Magnetic moments of DyNiGa4 (Cmcm)

The starting structure is Materials Project mp-1101844.

VASP relaxed the atoms and the lattice in PBE, with PBE PAW potentials (Ni_pv, Ga_d, Dy_3), a 520 eV cutoff, Gaussian smearing of 0.1 eV and 7×7×4 k-points along the computed cell's own vectors. The spins are collinear and spin–orbit coupling is left out, so no moment has an orbital part. An atom's moment is the part within a sphere round it, so the atoms' moments needn't add up to the cell's.

Computing times, on virtual CPUs of a shared Intel Xeon server
Method | k-points | Work | Runs | Total CPU time
PBE (VASP) | 7×7×4 | 1 cell of 12 atoms, relaxed | 6 | 5.8 h
A total includes any relaxation, mostly from another method's geometry, and further runs for band edges, spin states, other properties or references, whose cells and meshes can differ.

The 4f electrons of Dy are frozen in the core, as in Dy³⁺, so no computed moment includes theirs. By Hund's rules the free ion has 10 μB, from spin and orbit together, and a crystal's field can lower that. The PBE formation energy is against the pure elements, each relaxed by the same method, and has no fitted corrections. In a test on known compounds, such values lay typically 0.05 eV per atom from measured enthalpies, and over 0.18 in one case of ten. It doesn't show whether the crystal is stable against other compounds.

The crystal is orthorhombic, Cmcm (No. 63), with a = 4.108 Å, b = 15.295 Å, c = 6.583 Å. These and the sites are of the conventional cell, and the computed one has 12 atoms.

Element | Site | Position | Spin moment in PBE, without the 4f electrons of Dy (μB)
Ni | 4c | 0, 0.2759, 1/4 | 0.00
Ga | 4a | 0, 0, 0 | 0.00
Ga | 4c | 0, 0.4296, 1/4 | 0.00
Ga | 8f | 0, 0.1855, 0.5514 | 0.00
Dy | 4c | 0, 0.6195, 1/4 | 0.00

Property | Method and value
Net spin moment of the 12-atom cell, without the 4f electrons of Dy | PBE gives 0.00 μB
Formation energy | PBE gives −0.532 eV/atom
Volume | PBE gives 17.23 Å³ per atom

In PBE the state given has no atom with a moment of 0.1 μB or more, and no gap or one of under 0.1 eV. Its spins started with sizes of 1.5 μB on Ni. The crystal was first relaxed from a start with parallel spins, and two other patterns of signs were then tried at that geometry. Both ended with much the same moments as the first. An order that wasn't tried may lie lower. The relaxation kept the symmetry of the atoms and their starting spins. Any distortions of under 0.02 Å were then averaged out.